Crystal record: AgTi3Se6 (P-3m1)

AgTi3Se6 was built from LiTi3Se6 (P3m1; itself made from LiTi3S6 by substitution) by replacing Li by Ag.

Method
Structure relaxed by PBE+D3(BJ) in the program VASP.

Computing times, on virtual CPUs of a shared server
Method | k-points | One run
PBE+D3(BJ) (VASP) | 11×11×2 | 4.7 min on 2 CPUs
r2SCAN+rVV10 (VASP) | 11×11×2 | 29 min on 2 CPUs
One run is the wall time to compute the 10-atom cell from scratch, at fixed geometry with those k-points, plus any analysis of its bands, orbitals and charges, which differs between methods.

The density of states is a broadened average over interpolated bands, and can be 20% or more from the value at the Fermi level itself.

Structure
The crystal is trigonal (P-3m1). Its primitive cell in POSCAR format:
AgTi3Se6
1.0
3.525 0 0
-1.7625 3.0528 0
0 0 18.6747
Ag Ti Se
1 3 6
Direct
0.3333 0.6667 0.5
0.3333 0.6667 0.6888
0.3333 0.6667 0.3112
0.3333 0.6667 0
0 0 0.2305
0.6667 0.3333 0.7695
0.6667 0.3333 0.0823
0 0 0.9177
0.6667 0.3333 0.3966
0 0 0.6034

Properties
Property | PBE+D3(BJ)
Formation energy (eV/atom) | −0.960
Volume per atom (Å³) | 20.10
Density of states at E_F (states/eV per atom) | 0.45

It has no band gap in PBE+D3(BJ), and the states at the Fermi level are mainly Ti d. The tight-binding model GFN1-xTB has no result, as it relaxes the crystal to another structure.